Relaxed structures: SnSi5Ge6

In SnSi5Ge6, every Sn atom was replaced by Zr, Ta or Pb. Each began in the structure of SnSi5Ge6, and the atoms and the lattice relaxed within its symmetry.

PbSi5Ge6 (C2), relaxed in r2SCAN:
{"group": "C2", "cell": {"a": 12.646, "b": 5.666, "c": 8.008, "beta": 108.38}, "sites": [["Ge", "4c", 0.0017, 0.396, 0.2688], ["Ge", "4c", 0.1678, 0.9108, 0.5819], ["Ge", "4c", 0.18, 0.9435, 0.0915], ["Pb", "2a", 0, 0.6689, 0], ["Si", "2b", 0, 0.6632, 0.5], ["Si", "4c", 0.1673, 0.1679, 0.8275], ["Si", "4c", 0.1689, 0.1658, 0.3406]]}
